Relaxed structures: Na2MgAlF7

One point defect at a time was put into Na2MgAlF7: F vacancy (next to 2 Mg); F vacancy (next to 1 Al and 1 Mg). The perfect cell has 44 atoms. Its lattice was held, and the atoms relaxed.

Na2MgAlF7 (Imma), relaxed in r2SCAN+rVV10:
{"group": "Imma", "cell": {"a": 6.994, "b": 9.939, "c": 7.272}, "sites": [["Al", "4b", 0, 0, 0.5], ["F", "4e", 0, 0.25, 0.1351], ["F", "8h", 0, 0.0865, 0.7227], ["F", "16j", 0.1866, 0.1129, 0.4317], ["Mg", "4c", 0.25, 0.25, 0.25], ["Na", "4a", 0, 0, 0], ["Na", "4d", 0.25, 0.25, 0.75]]}

A neutral F vacancy (next to 2 Mg) in Na2MgAlF7 (Imma), 44-atom cell, spin-polarized, relaxed in HSE06:
{"group": "Pmm2", "cell": {"a": 7.083, "b": 10.024, "c": 7.339}, "sites": [["Al", "2g", 0, 0.2502, 0.5005], ["Al", "2h", 0.5, 0.2496, 0.002], ["F", "1a", 0, 0, 0.8672], ["F", "1b", 0, 0.5, 0.1399], ["F", "1c", 0.5, 0, 0.6413], ["F", "2g", 0, 0.1646, 0.2798], ["F", "2g", 0, 0.3372, 0.7198], ["F", "2h", 0.5, 0.1622, 0.2211], ["F", "2h", 0.5, 0.3331, 0.7811], ["F", "4i", 0.1838, 0.1381, 0.572], ["F", "4i", 0.1854, 0.3629, 0.4309], ["F", "4i", 0.3147, 0.3615, 0.0704], ["F", "4i", 0.3153, 0.1364, 0.9333], ["Mg", "2e", 0.2476, 0, 0.7518], ["Mg", "2f", 0.2515, 0.5, 0.25], ["Na", "2e", 0.247, 0, 0.2274], ["Na", "2f", 0.2541, 0.5, 0.734], ["Na", "2g", 0, 0.2601, 0.0039], ["Na", "2h", 0.5, 0.2322, 0.5092]]}

A neutral F vacancy (next to 2 Mg) in Na2MgAlF7 (Imma), 44-atom cell, spin-polarized, relaxed in PBEsol:
{"group": "Pmm2", "cell": {"a": 7.066, "b": 10.029, "c": 7.341}, "sites": [["Al", "2g", 0, 0.2503, 0.5002], ["Al", "2h", 0.5, 0.2495, 0.0017], ["F", "1a", 0, 0, 0.8687], ["F", "1b", 0, 0.5, 0.1389], ["F", "1c", 0.5, 0, 0.6402], ["F", "2g", 0, 0.1643, 0.2789], ["F", "2g", 0, 0.3374, 0.7203], ["F", "2h", 0.5, 0.1622, 0.2218], ["F", "2h", 0.5, 0.3331, 0.7798], ["F", "4i", 0.1851, 0.1377, 0.5711], ["F", "4i", 0.1877, 0.363, 0.4313], ["F", "4i", 0.3131, 0.3619, 0.0688], ["F", "4i", 0.3138, 0.1362, 0.9339], ["Mg", "2e", 0.2476, 0, 0.7517], ["Mg", "2f", 0.2516, 0.5, 0.2496], ["Na", "2e", 0.2471, 0, 0.2296], ["Na", "2f", 0.2538, 0.5, 0.7385], ["Na", "2g", 0, 0.258, 0.0028], ["Na", "2h", 0.5, 0.2322, 0.5093]]}

A neutral F vacancy (next to 2 Mg) in Na2MgAlF7 (Imma), 44-atom cell, spin-polarized, relaxed in r2SCAN:
{"group": "Pmm2", "cell": {"a": 7.03, "b": 9.977, "c": 7.297}, "sites": [["Al", "2g", 0, 0.2505, 0.5004], ["Al", "2h", 0.5, 0.2497, 0.0013], ["F", "1a", 0, 0, 0.8699], ["F", "1b", 0, 0.5, 0.1413], ["F", "1c", 0.5, 0, 0.6402], ["F", "2g", 0, 0.1646, 0.2783], ["F", "2g", 0, 0.3376, 0.7213], ["F", "2h", 0.5, 0.1625, 0.2222], ["F", "2h", 0.5, 0.3332, 0.7786], ["F", "4i", 0.185, 0.1377, 0.5713], ["F", "4i", 0.1876, 0.3631, 0.4319], ["F", "4i", 0.3127, 0.362, 0.068], ["F", "4i", 0.314, 0.1361, 0.9337], ["Mg", "2e", 0.2473, 0, 0.7518], ["Mg", "2f", 0.2541, 0.5, 0.2507], ["Na", "2e", 0.2465, 0, 0.2267], ["Na", "2f", 0.2532, 0.5, 0.7374], ["Na", "2g", 0, 0.26, 0.0042], ["Na", "2h", 0.5, 0.2307, 0.5097]]}

A neutral F vacancy (next to 2 Mg) in Na2MgAlF7 (Imma), 44-atom cell, spin-polarized, relaxed in r2SCAN+rVV10:
{"group": "Pmm2", "cell": {"a": 6.994, "b": 9.939, "c": 7.272}, "sites": [["Al", "2g", 0, 0.2507, 0.5002], ["Al", "2h", 0.5, 0.2498, 0.001], ["F", "1a", 0, 0, 0.8709], ["F", "1b", 0, 0.5, 0.1411], ["F", "1c", 0.5, 0, 0.6388], ["F", "2g", 0, 0.1645, 0.2775], ["F", "2g", 0, 0.3378, 0.722], ["F", "2h", 0.5, 0.1625, 0.2227], ["F", "2h", 0.5, 0.3335, 0.7776], ["F", "4i", 0.1856, 0.1374, 0.5706], ["F", "4i", 0.1888, 0.3632, 0.4324], ["F", "4i", 0.3116, 0.3623, 0.0667], ["F", "4i", 0.3133, 0.136, 0.9339], ["Mg", "2e", 0.2473, 0, 0.7517], ["Mg", "2f", 0.255, 0.5, 0.2509], ["Na", "2e", 0.2463, 0, 0.2281], ["Na", "2f", 0.2528, 0.5, 0.7406], ["Na", "2g", 0, 0.2594, 0.0039], ["Na", "2h", 0.5, 0.2312, 0.5095]]}

A neutral F vacancy (next to 1 Al and 1 Mg) in Na2MgAlF7 (Imma), 44-atom cell, spin-polarized, relaxed in HSE06:
43
Lattice="7.083 0 0 0 0 -7.3392 0 10.0244 0" pbc="T T T"
Al 3.544 0.021 -7.32
Na 0.001 10.018 -7.272
F 4.846 6.174 -6.885
F 2.23 6.156 -6.833
F 2.248 8.925 -6.784
F 4.858 8.919 -6.811
F 0.017 7.576 -6.324
F 3.56 4.173 -5.764
F 3.571 0.881 -5.704
Na 1.816 2.536 -5.612
Mg 1.774 7.536 -5.482
Mg 5.333 7.52 -5.509
Na 5.324 2.498 -5.331
F 0.008 4.145 -5.327
F 0.104 0.907 -5.204
F 3.561 7.512 -4.683
F 1.3 6.129 -4.188
F 5.773 6.107 -4.23
F 5.85 8.893 -4.188
F 1.385 8.933 -4.087
Al 7.071 4.987 -3.703
Na 3.527 5.11 -3.73
Na 3.623 9.937 -3.685
Al 0.034 0.013 -3.595
F 5.728 1.099 -3.163
F 1.283 3.845 -3.196
F 5.743 3.844 -3.229
F 3.485 2.404 -2.692
F 7.049 5.831 -2.082
F 7.054 9.126 -1.989
Mg 1.724 2.46 -1.869
Mg 5.27 2.495 -1.855
Na 1.747 7.536 -1.792
Na 5.309 7.507 -1.679
F 3.497 5.912 -1.648
F 3.535 9.168 -1.585
F 7.05 2.549 -1.023
F 4.816 3.928 -0.6
F 2.219 1.148 -0.474
F 4.84 1.144 -0.503
F 2.222 3.891 -0.549
Na 7.06 4.884 -0.076
Al 3.524 5.034 -0.039

A neutral F vacancy (next to 1 Al and 1 Mg) in Na2MgAlF7 (Imma), 44-atom cell, spin-polarized, relaxed in PBEsol:
43
Lattice="7.0664 0 0 0 0 -7.3411 0 10.0285 0" pbc="T T T"
Al 3.537 0.02 -7.329
Na 0.001 10.024 -7.277
F 4.846 6.173 -6.888
F 2.216 6.162 -6.836
F 2.231 8.924 -6.798
F 4.854 8.915 -6.825
F 0.017 7.577 -6.341
F 3.55 4.173 -5.755
F 3.564 0.879 -5.706
Na 1.814 2.537 -5.606
Mg 1.768 7.541 -5.482
Mg 5.32 7.522 -5.515
Na 5.313 2.5 -5.342
F 0.004 4.15 -5.33
F 0.116 0.913 -5.207
F 3.553 7.52 -4.679
F 1.305 6.139 -4.181
F 5.748 6.118 -4.22
F 5.829 8.899 -4.199
F 1.396 8.94 -4.085
Al 7.052 4.993 -3.7
Na 3.517 5.106 -3.725
Na 3.619 9.929 -3.696
Al 0.032 0.009 -3.597
F 5.711 1.106 -3.171
F 1.29 3.848 -3.202
F 5.718 3.85 -3.228
F 3.477 2.406 -2.704
F 7.033 5.837 -2.072
F 7.029 9.12 -1.99
Mg 1.721 2.468 -1.868
Mg 5.258 2.496 -1.856
Na 1.741 7.539 -1.774
Na 5.292 7.502 -1.677
F 3.489 5.913 -1.65
F 3.527 9.169 -1.597
F 7.034 2.553 -1.012
F 4.812 3.922 -0.589
F 4.843 1.142 -0.503
F 2.206 1.15 -0.476
F 2.205 3.891 -0.542
Na 7.044 4.889 -0.071
Al 3.515 5.034 -0.035

A neutral F vacancy (next to 1 Al and 1 Mg) in Na2MgAlF7 (Imma), 44-atom cell, spin-polarized, relaxed in r2SCAN:
43
Lattice="7.0301 0 0 0 0 -7.2965 0 9.977 0" pbc="T T T"
Al 3.517 0.021 -7.28
Na 7.028 9.968 -7.225
F 2.198 6.123 -6.793
F 4.813 6.147 -6.845
F 2.22 8.877 -6.753
F 4.831 8.872 -6.78
F 0.017 7.536 -6.305
F 3.544 0.876 -5.662
F 3.532 4.145 -5.718
Na 1.798 2.526 -5.592
Mg 5.295 7.487 -5.477
Mg 1.76 7.502 -5.447
Na 5.281 2.486 -5.305
F 0.007 4.126 -5.304
F 0.115 0.912 -5.183
F 3.536 7.484 -4.645
F 1.3 6.109 -4.152
F 5.719 6.085 -4.196
F 5.812 8.855 -4.169
F 1.39 8.892 -4.056
Al 7.017 4.966 -3.678
Na 3.5 5.079 -3.704
Na 3.614 9.876 -3.671
Al 0.046 0.024 -3.567
F 5.679 1.101 -3.153
F 1.284 3.827 -3.182
F 5.688 3.827 -3.213
F 3.458 2.386 -2.693
F 6.995 5.809 -2.055
F 6.992 9.075 -1.966
Mg 1.705 2.436 -1.87
Mg 5.228 2.485 -1.845
Na 1.728 7.498 -1.782
Na 5.269 7.468 -1.659
F 3.467 5.887 -1.646
F 3.507 9.124 -1.589
F 6.996 2.541 -1.005
F 4.79 3.908 -0.59
F 2.191 1.145 -0.466
F 4.814 1.142 -0.496
F 2.198 3.863 -0.548
Na 7.013 4.868 -0.071
Al 3.494 5.007 -0.038

A neutral F vacancy (next to 1 Al and 1 Mg) in Na2MgAlF7 (Imma), 44-atom cell, spin-polarized, relaxed in r2SCAN+rVV10:
43
Lattice="6.9945 0 0 0 0 -7.2717 0 9.939 0" pbc="T T T"
Al 3.499 0.02 -7.254
Na 6.99 9.933 -7.2
F 2.179 6.095 -6.767
F 4.791 6.126 -6.823
F 4.813 8.84 -6.756
F 2.205 8.838 -6.736
F 0.016 7.5 -6.289
F 3.516 4.124 -5.696
F 3.521 0.874 -5.636
Na 1.785 2.519 -5.589
Mg 5.268 7.457 -5.457
Mg 1.75 7.475 -5.426
Na 5.253 2.479 -5.302
F 0.009 4.112 -5.29
F 0.113 0.914 -5.169
F 3.518 7.46 -4.619
F 5.68 6.061 -4.176
F 5.787 8.816 -4.151
F 1.295 6.092 -4.13
F 1.394 8.866 -4.04
Al 6.98 4.947 -3.664
Na 3.48 5.047 -3.688
Na 3.6 9.843 -3.658
Al 0.05 0.03 -3.552
F 1.284 3.813 -3.173
F 5.654 3.808 -3.205
F 5.641 1.092 -3.142
F 3.439 2.369 -2.691
F 6.957 5.79 -2.043
F 6.963 9.043 -1.953
Mg 1.692 2.419 -1.868
Mg 5.202 2.474 -1.839
Na 1.722 7.47 -1.783
Na 5.242 7.439 -1.671
F 3.447 5.867 -1.645
F 3.496 9.089 -1.589
F 6.96 2.531 -0.989
F 4.773 3.894 -0.587
F 2.174 1.141 -0.461
F 4.795 1.143 -0.485
F 2.185 3.842 -0.547
Na 6.979 4.865 -0.065
Al 3.476 4.987 -0.038
